Crystal record: TmFe4As2 (P42/mnm)

The starting structure is that of TmNi4P2 (P42/mnm), with Ni replaced by Fe, and P replaced by As.

VASP relaxed the atoms and the lattice in PBE, with PBE PAW potentials (Fe_pv, As, Tm_3), a 520 eV cutoff, Gaussian smearing of 0.1 eV and 4×4×7 k-points along the computed cell's own vectors. The spins are collinear and spin–orbit coupling is left out, so no moment has an orbital part. An atom's moment is the part within a sphere round it, so the atoms' moments needn't add up to the cell's. In a test, such moments on V to Ni lay typically 0.2 to 0.4 μB from measured ordered moments. In a test, a search of spin orders like the one below ended with antiparallel spins for three in four known antiferromagnets, and with parallel ones for seven in eight ferromagnets.

Computing times, on virtual CPUs of a shared Intel Xeon server
Method | k-points | Work | Runs | Total CPU time
PBE (VASP) | 4×4×7 | 1 cell of 14 atoms, relaxed | 8 | 5.6 h
A total includes any relaxation, mostly from another method's geometry, and further runs for band edges, spin states, other properties or references, whose cells and meshes can differ.

The 4f electrons of Tm are frozen in the core, as in Tm³⁺, so no computed moment includes theirs. By Hund's rules the free ion has 7 μB, from spin and orbit together, and a crystal's field can lower that. The PBE formation energy is against the pure elements, each relaxed by the same method, and has no fitted corrections. In a test on known compounds, such values lay typically 0.05 eV per atom from measured enthalpies, and over 0.18 in one case of ten. It doesn't show whether the crystal is stable against other compounds.

Property | Method and value
Net spin moment of the 14-atom cell, without the 4f electrons of Tm | PBE gives 13.94 μB
Formation energy | PBE gives −0.426 eV/atom
Volume | PBE gives 14.15 Å³ per atom

In PBE the state given has parallel spins, and no gap or one of under 0.1 eV. Its spins started with sizes of 3 μB on Fe. The crystal was first relaxed from a start with parallel spins, and two other patterns of signs were then tried at that geometry. The first state is the one given. The nearest other had antiparallel spins that cancel, and lay 58 meV per atom of Fe above it. An order that wasn't tried may lie lower. The relaxation kept the symmetry of the atoms and their starting spins. Any distortions of under 0.02 Å were then averaged out.

The crystal is tetragonal (P42/mnm). Its 14-atom cell in fractional coordinates:
a, b, c = 7.188, 7.188, 3.833 Å; α, β, γ = 90°, 90°, 90°
Fe 0.148 0.59 0.5
Fe 0.852 0.41 0.5
Fe 0.352 0.09 0
Fe 0.648 0.91 0
Fe 0.59 0.148 0.5
Fe 0.41 0.852 0.5
Fe 0.09 0.352 0
Fe 0.91 0.648 0
As 0.7144 0.7144 0.5
As 0.2856 0.2856 0.5
As 0.7856 0.2144 0
As 0.2144 0.7856 0
Tm 0.5 0.5 0
Tm 0 0 0.5

Spin moments in μB, without the 4f electrons of Tm, in the same order of atoms:
PBE: 1.84 1.84 1.84 1.84 1.84 1.84 1.84 1.84 −0.04 −0.04 −0.04 −0.04 −0.18 −0.18